Computed properties of TaW5C6 (Pm)

This crystal was built from TaW5N6 (Pm; itself made from WN by substitution) by replacing N by C.

Structure relaxed by PBE in the program VASP. Relaxed separately: the machine-learned potential PET-MAD-S 1.6.

Computing times, on virtual CPUs of a shared server
Method | k-points | Work | Runs | Total CPU time
PBE (VASP) | 5×9×4 or 6×11×4 | 4 cells of 12 atoms, relaxed | 17 | 76 min
PET-MAD-S 1.6 | n/a | 4 cells of 12 atoms, relaxed, some with phonons and elastic constants | 292 | 6.1 min
This crystal was computed as one of a series. A total includes any relaxation, mostly from another method's geometry, and further runs for band edges, spin states, other properties or references, whose cells and meshes can differ.

The formation energy's elemental references include diamond-cubic C. The density of states is a broadened average over interpolated bands, and can be 20% or more from the value at the Fermi level itself.

data_TaW5C6
_symmetry_space_group_name_H-M 'Pm'
_symmetry_Int_Tables_number 6
_cell_length_a 5.842
_cell_length_b 2.942
_cell_length_c 7.66
_cell_angle_alpha 90
_cell_angle_beta 102.46
_cell_angle_gamma 90
loop_
_atom_site_label
_atom_site_fract_x
_atom_site_fract_y
_atom_site_fract_z
C1 0.2154 0 0.8844
C2 0.5558 0.5 0.7181
C3 0.8888 0 0.5552
C4 0.2221 0.5 0.389
C5 0.5581 0 0.2292
C6 0.8932 0.5 0.0575
Ta1 0.5002 0.5 0.9997
W1 0.1657 0 0.1677
W2 0.8347 0 0.8323
W3 0.1656 0.5 0.6665
W4 0.5005 0 0.4999
W5 0.8332 0.5 0.334

At 0 K, PET-MAD-S 1.6 finds no imaginary vibration in a supercell of 24 atoms.

Method | Formation energy (eV/atom) | Volume per atom (Å³) | Bulk modulus (GPa) | Density of states within 0.4 eV of E_F (states/eV per atom)
PBE | −0.206 | 10.72 | n/a | 0.28
PET-MAD-S 1.6 | −0.268 | 10.68 | 307 | n/a

It has no band gap in PBE.